Computed properties of KTlCdSnSe4 (I222)

This crystal was modelled from KTlCdSnTe4 (I222) by replacing Te by Se.

How was it computed?
Structure relaxed by r2SCAN in the program VASP. Also run on that structure: the hybrid HSE06 (VASP). Relaxed separately: PBEsol (VASP) and the machine-learned potential PET-OMat-S.

Computing times, on virtual CPUs of a shared Intel Xeon server
Method | k-points | One run
r2SCAN (VASP) | 4×4×4 | not given
r2SCAN (GPAW) | 4×4×4 | 3.1 min on 4 CPUs
PBEsol (VASP) | 4×4×4 | not given
revTPSS (VASP) | 4×4×4 | not given
OFR2 (VASP) | 4×4×4 | not given
HSE06 (VASP) | 3×3×3 | not given
sX-LDA (VASP) | 3×3×3 | not given
PET-OMat-S | n/a | under 1 s on 1 CPU
One run is the wall time to compute the 8-atom cell from scratch, at fixed geometry with those k-points, plus any analysis of its bands, orbitals and charges, which differs between methods.

Spin-orbit coupling is left out of the properties listed below, though the crystal holds Tl.

Where are the atoms?
data_KTlCdSnSe4
_symmetry_space_group_name_H-M 'I222'
_symmetry_Int_Tables_number 23
_cell_length_a 6.984
_cell_length_b 8.111
_cell_length_c 8.129
_cell_angle_alpha 90
_cell_angle_beta 90
_cell_angle_gamma 90
loop_
_atom_site_label
_atom_site_fract_x
_atom_site_fract_y
_atom_site_fract_z
K1 0 0 0
Cd1 0 0.5 0
Sn1 0 0 0.5
Se1 0.2666 0.3288 0.1717
Tl1 0.5 0 0

What does the calculation predict?
Band gap (eV): r2SCAN gives 2.23, HSE06 gives 2.74, PBEsol gives 1.71
Formation energy (eV/atom): r2SCAN gives −0.784, PBEsol gives −0.618, PET-OMat-S gives −0.651
Volume per atom (Å³): r2SCAN gives 28.78, PBEsol gives 27.29, PET-OMat-S gives 30.04
Bulk modulus (GPa): r2SCAN gives 25, PBEsol gives 26
Harmonic-mean electron mass (m_e): r2SCAN gives 0.491
Harmonic-mean hole mass (m_e): r2SCAN gives 1.23
Mean electronic permittivity: PBEsol gives 8.36
Shear modulus (GPa): r2SCAN gives 14, PBEsol gives 14

In r2SCAN the gap is indirect; the valence edge is mainly Se p; the conduction edge is mainly Se p and Sn s.

What is known of its stability?
At 0 K, PBEsol finds no imaginary vibration at the zone centre, though PET-OMat-S finds a vibration that is very soft or unstable.